Relaxed structures: W4S7Se

One point defect at a time was put into W4S7Se: S vacancy (site 1 of 7); S vacancy (site 5 of 7). The perfect cell has 48 atoms. Its lattice was held, and the atoms relaxed.

W4S7Se (P3m1), relaxed in PBE+D3(BJ) (GPAW):
{"group": "P3m1", "cell": {"a": 3.168, "c": 24.413}, "sites": [["S", "1a", 0, 0, 0.0601], ["S", "1a", 0, 0, 0.1887], ["S", "1a", 0, 0, 0.6931], ["S", "1c", "2/3", "1/3", 0.3079], ["S", "1c", "2/3", "1/3", 0.4366], ["S", "1c", "2/3", "1/3", 0.8122], ["S", "1c", "2/3", "1/3", 0.9408], ["Se", "1a", 0, 0, 0.5581], ["W", "1a", 0, 0, 0.3723], ["W", "1a", 0, 0, 0.8765], ["W", "1c", "2/3", "1/3", 0.1244], ["W", "1c", "2/3", "1/3", 0.6293]]}

A neutral S vacancy (site 1 of 7) in W4S7Se (P3m1), 48-atom cell, relaxed in PBE+D3(BJ) (GPAW):
{"group": "P3m1", "cell": {"a": 6.335, "c": 24.413}, "sites": [["S", "1a", 0, 0, 0.4368], ["S", "1a", 0, 0, 0.8123], ["S", "1a", 0, 0, 0.941], ["S", "1c", "2/3", "1/3", 0.0605], ["S", "1c", "2/3", "1/3", 0.1891], ["S", "1c", "2/3", "1/3", 0.693], ["S", "3d", 0, 0.5, 0.8123], ["S", "3d", 0.0059, 0.5029, 0.4355], ["S", "3d", 0.1664, 0.3327, 0.1892], ["S", "3d", 0.1667, 0.3333, 0.6931], ["S", "3d", 0.1668, 0.3335, 0.0604], ["S", "3d", 0.5, 0, 0.941], ["S", "3d", 0.5008, 0.0017, 0.3078], ["Se", "1c", "2/3", "1/3", 0.558], ["Se", "3d", 0.1667, 0.3333, 0.558], ["W", "1a", 0, 0, 0.1247], ["W", "1a", 0, 0, 0.6292], ["W", "1c", "2/3", "1/3", 0.3718], ["W", "1c", "2/3", "1/3", 0.8766], ["W", "3d", 0, 0.5, 0.6292], ["W", "3d", 0, 0.5, 0.1249], ["W", "3d", 0.1623, 0.3246, 0.3718], ["W", "3d", 0.1667, 0.3333, 0.8766]]}

A neutral S vacancy (site 5 of 7) in W4S7Se (P3m1), 48-atom cell, relaxed in PBE+D3(BJ) (GPAW):
{"group": "P3m1", "cell": {"a": 6.335, "c": 24.413}, "sites": [["S", "1a", 0, 0, 0.3081], ["S", "1a", 0, 0, 0.4368], ["S", "1a", 0, 0, 0.9409], ["S", "1c", "2/3", "1/3", 0.0599], ["S", "1c", "2/3", "1/3", 0.1886], ["S", "1c", "2/3", "1/3", 0.6936], ["S", "3d", 0, 0.5, 0.3081], ["S", "3d", 0.006, 0.503, 0.9396], ["S", "3d", 0.1664, 0.3327, 0.6936], ["S", "3d", 0.1667, 0.3333, 0.0599], ["S", "3d", 0.1667, 0.3333, 0.1886], ["S", "3d", 0.5, 0, 0.4368], ["S", "3d", 0.5009, 0.0017, 0.8119], ["Se", "1c", "2/3", "1/3", 0.5586], ["Se", "3d", 0.1668, 0.3335, 0.5585], ["W", "1a", 0, 0, 0.1243], ["W", "1a", 0, 0, 0.6296], ["W", "1c", "2/3", "1/3", 0.3725], ["W", "1c", "2/3", "1/3", 0.876], ["W", "3d", 0, 0.5, 0.1243], ["W", "3d", 0.0001, 0.5, 0.6298], ["W", "3d", 0.1623, 0.3246, 0.8759], ["W", "3d", 0.1667, 0.3333, 0.3725]]}
